Magnetic moments of Mg2VO4 (I41/amd)

The starting structure is Materials Project mp-30545.

VASP relaxed the atoms and the lattice in PBE+U, with PBE PAW potentials (O, Mg, V_pv), a 520 eV cutoff, Gaussian smearing of 0.05 eV, U = 3.25 eV on V d and 5×5×5 k-points along the computed cell's own vectors. r2SCAN was run once at that geometry, with no U, from the same starting spins. The spins are collinear and spin–orbit coupling is left out, so no moment has an orbital part. An atom's moment is the part within a sphere round it, so the atoms' moments needn't add up to the cell's. In a test, such moments on V to Ni lay typically 0.2 to 0.4 μB from measured ordered moments. In a test, a search of spin orders like the one below ended with antiparallel spins for three in four known antiferromagnets, and with parallel ones for seven in eight ferromagnets.

Computing times, on virtual CPUs of a shared server
Method | k-points | Work | Runs | Total CPU time
PBE+U (VASP) | 5×5×5 | 1 cell of 14 atoms, relaxed | 6 | 88 min
r2SCAN (VASP) | 5×5×5 | 1 cell of 14 atoms, fixed geometry | 1 | 10 min
A total includes any relaxation, mostly from another method's geometry, and further runs for band edges, spin states, other properties or references, whose cells and meshes can differ.

The PBE+U formation energy is against the pure elements, each relaxed by the same method but with no U on V. It includes the fitted corrections of Wang et al. (2021) that the Materials Project uses: −0.687 eV for each O and −1.700 eV for each V. In a test on known compounds, such values lay typically 0.05 eV per atom from measured enthalpies, and over 0.18 in one case of ten. It doesn't show whether the crystal is stable against other compounds.

The crystal is tetragonal (I41/amd). Its 14-atom cell in extended XYZ format, in Å:
14
Lattice="-3.0189 3.0189 4.1131 3.0189 -3.0189 4.1131 3.0189 3.0189 -4.1131" pbc="T T T"
O 3.019 1.562 3.051
O 0 1.562 3.118
O 1.457 3.019 0.995
O 1.562 0 5.108
O 4.581 0 1.062
O 1.457 0 1.062
O 3.019 1.457 -0.995
O 3.019 -1.562 3.051
Mg -1.509 3.019 3.085
Mg 1.509 3.019 3.085
Mg 0 4.528 1.028
Mg 0 1.509 1.028
V 0 0 4.113
V 3.019 0 2.057

Spin moments in μB, in the same order of atoms:
PBE+U: −0.01 −0.01 −0.01 −0.01 −0.01 −0.01 −0.01 −0.01 0.00 0.00 0.00 0.00 0.99 0.99
r2SCAN: −0.01 −0.01 −0.01 −0.01 −0.01 −0.01 −0.01 −0.01 0.00 0.00 0.00 0.00 0.97 0.97

Net spin moment of the 14-atom cell: PBE+U gives 2.00 μB, r2SCAN gives 2.00 μB
Formation energy: PBE+U gives −2.811 eV/atom
Volume: PBE+U gives 10.71 Å³ per atom

In PBE+U the state given has parallel spins, and a gap at the computed k-points. Its spins started with sizes of 3 μB on V. The crystal was first relaxed from a start with parallel spins, and two other patterns of signs were then tried at that geometry. The first state is the one given. The nearest other had antiparallel spins that cancel, and lay within 1 meV per atom of V of it, above or below. So small a difference leaves the true order open. The relaxation kept the symmetry of the atoms and their starting spins. Any distortions of under 0.02 Å were then averaged out.